Relaxed structures: La2Ni2GeAs

In La2Ni2GeAs, a fraction x of the As atoms was replaced by P. Every composition used one cell of 12 atoms with 2 of these sites, and the atoms and the lattice relaxed.

La2Ni2GeAs (Amm2), relaxed in r2SCAN (VASP):
{"group": "Amm2", "cell": {"a": 8.409, "b": 4.146, "c": 7.19}, "sites": [["As", "2a", 0, 0, 0.6668], ["Ge", "2b", 0.5, 0, 0.3331], ["La", "4c", 0.2496, 0, 0.0001], ["Ni", "2a", 0, 0, 0.3337], ["Ni", "2b", 0.5, 0, 0.6663]]}

La2Ni2GeAs (Amm2), relaxed in PBEsol (VASP):
{"group": "Amm2", "cell": {"a": 8.275, "b": 4.11, "c": 7.137}, "sites": [["As", "2a", 0, 0, 0.6668], ["Ge", "2b", 0.5, 0, 0.333], ["La", "4c", 0.2491, 0, 0.0001], ["Ni", "2a", 0, 0, 0.334], ["Ni", "2b", 0.5, 0, 0.666]]}

La4Ni4Ge2AsP (Imm2), relaxed in PBEsol (VASP):
{"group": "Imm2", "cell": {"a": 4.068, "b": 16.547, "c": 7.085}, "sites": [["As", "2a", 0, 0, 0.6656], ["Ge", "4d", 0, 0.2512, 0.3324], ["La", "4d", 0, 0.1216, 0.0032], ["La", "4d", 0, 0.3765, 0.9967], ["Ni", "2a", 0, 0, 0.3237], ["Ni", "2b", 0, 0.5, 0.3469], ["Ni", "4d", 0, 0.2493, 0.6651], ["P", "2b", 0, 0.5, 0.6688]]}

La2Ni2GeP (Amm2), relaxed in r2SCAN (VASP):
{"group": "Amm2", "cell": {"a": 8.394, "b": 4.075, "c": 7.072}, "sites": [["Ge", "2b", 0.5, 0, 0.3329], ["La", "4c", 0.2417, 0, 0.0001], ["Ni", "2a", 0, 0, 0.3341], ["Ni", "2b", 0.5, 0, 0.6662], ["P", "2a", 0, 0, 0.6665]]}

La2Ni2GeP (Amm2), relaxed in PBEsol (VASP):
{"group": "Amm2", "cell": {"a": 8.269, "b": 4.039, "c": 7.014}, "sites": [["Ge", "2b", 0.5, 0, 0.3329], ["La", "4c", 0.2414, 0, 0.0001], ["Ni", "2a", 0, 0, 0.3341], ["Ni", "2b", 0.5, 0, 0.666], ["P", "2a", 0, 0, 0.6666]]}
